Relaxed structures: WV2O6

In WV2O6, one W atom in 4 was replaced by Mo, In or Ta. All runs used one cell of 36 atoms, in which the atoms and the lattice relaxed.

Mo substituting for W in WV2O6 (P42/mnm), 1 in 4, spin-polarized, relaxed in r2SCAN:
{"group": "Immm", "cell": {"a": 6.528, "b": 6.557, "c": 17.595}, "sites": [["Mo", "2a", 0, 0, 0], ["O", "4g", 0, 0.2966, 0], ["O", "4h", 0, 0.2972, 0.5], ["O", "8l", 0, 0.2972, 0.3288], ["O", "8l", 0, 0.3062, 0.1684], ["O", "8m", 0.1986, 0, 0.4198], ["O", "8m", 0.2032, 0, 0.2476], ["O", "8m", 0.2039, 0, 0.0858], ["V", "4i", 0, 0, 0.1643], ["V", "4i", 0, 0, 0.332], ["V", "4j", 0, 0.5, 0.0795], ["V", "4j", 0, 0.5, 0.4162], ["W", "2c", 0, 0, 0.5], ["W", "4j", 0, 0.5, 0.2501]]}

Mo substituting for W in WV2O6 (P42/mnm), 1 in 4, spin-polarized, relaxed in PBEsol (doubtful):
{"group": "Immm", "cell": {"a": 6.559, "b": 6.562, "c": 17.009}, "sites": [["Mo", "2a", 0, 0, 0], ["O", "4e", 0.2043, 0.5, 0.5], ["O", "4f", 0.2032, 0.5, 0], ["O", "8l", 0, 0.2033, 0.2489], ["O", "8l", 0, 0.2043, 0.4172], ["O", "8l", 0, 0.2113, 0.0859], ["O", "8m", 0.2043, 0.5, 0.3331], ["O", "8m", 0.2065, 0.5, 0.1676], ["V", "4i", 0, 0, 0.1593], ["V", "4i", 0, 0, 0.3326], ["V", "4j", 0, 0.5, 0.0843], ["V", "4j", 0, 0.5, 0.418], ["W", "2c", 0, 0, 0.5], ["W", "4j", 0, 0.5, 0.2496]]}

In substituting for W in WV2O6 (P42/mnm), 1 in 4, spin-polarized, relaxed in r2SCAN:
{"group": "Immm", "cell": {"a": 6.477, "b": 6.543, "c": 17.914}, "sites": [["In", "2a", 0, 0, 0], ["O", "4g", 0, 0.3163, 0], ["O", "4h", 0, 0.3003, 0.5], ["O", "8l", 0, 0.298, 0.3273], ["O", "8l", 0, 0.305, 0.1694], ["O", "8m", 0.198, 0, 0.4197], ["O", "8m", 0.2022, 0, 0.2495], ["O", "8m", 0.2128, 0, 0.0949], ["V", "4i", 0, 0, 0.1658], ["V", "4i", 0, 0, 0.3322], ["V", "4j", 0, 0.5, 0.0816], ["V", "4j", 0, 0.5, 0.4154], ["W", "2c", 0, 0, 0.5], ["W", "4j", 0, 0.5, 0.25]]}

In substituting for W in WV2O6 (P42/mnm), 1 in 4, spin-polarized, relaxed in PBEsol:
{"group": "Immm", "cell": {"a": 6.492, "b": 6.552, "c": 17.552}, "sites": [["In", "2c", 0, 0, 0.5], ["O", "4g", 0, 0.2999, 0], ["O", "4h", 0, 0.3172, 0.5], ["O", "8l", 0, 0.2951, 0.1712], ["O", "8l", 0, 0.3009, 0.3315], ["O", "8m", 0.2001, 0, 0.0824], ["O", "8m", 0.2007, 0, 0.2484], ["O", "8m", 0.2124, 0, 0.4047], ["V", "4i", 0, 0, 0.1661], ["V", "4i", 0, 0, 0.3334], ["V", "4j", 0, 0.5, 0.085], ["V", "4j", 0, 0.5, 0.4176], ["W", "2a", 0, 0, 0], ["W", "4j", 0, 0.5, 0.2494]]}

Ta substituting for W in WV2O6 (P42/mnm), 1 in 4, spin-polarized, relaxed in r2SCAN:
{"group": "Immm", "cell": {"a": 6.55, "b": 6.58, "c": 17.638}, "sites": [["O", "4g", 0, 0.2992, 0], ["O", "4h", 0, 0.296, 0.5], ["O", "8l", 0, 0.2982, 0.3287], ["O", "8l", 0, 0.3074, 0.1687], ["O", "8m", 0.1977, 0, 0.4198], ["O", "8m", 0.1988, 0, 0.0847], ["O", "8m", 0.2042, 0, 0.2481], ["Ta", "2a", 0, 0, 0], ["V", "4i", 0, 0, 0.1693], ["V", "4i", 0, 0, 0.3318], ["V", "4j", 0, 0.5, 0.0802], ["V", "4j", 0, 0.5, 0.4156], ["W", "2c", 0, 0, 0.5], ["W", "4j", 0, 0.5, 0.2501]]}

Ta substituting for W in WV2O6 (P42/mnm), 1 in 4, spin-polarized, relaxed in PBEsol:
{"group": "Immm", "cell": {"a": 6.535, "b": 6.548, "c": 17.332}, "sites": [["O", "4g", 0, 0.3033, 0], ["O", "4h", 0, 0.298, 0.5], ["O", "8l", 0, 0.2962, 0.3317], ["O", "8l", 0, 0.2977, 0.1679], ["O", "8m", 0.2025, 0, 0.4177], ["O", "8m", 0.2028, 0, 0.0853], ["O", "8m", 0.2031, 0, 0.2507], ["Ta", "2a", 0, 0, 0], ["V", "4i", 0, 0, 0.168], ["V", "4i", 0, 0, 0.3341], ["V", "4j", 0, 0.5, 0.084], ["V", "4j", 0, 0.5, 0.4155], ["W", "2c", 0, 0, 0.5], ["W", "4j", 0, 0.5, 0.2504]]}
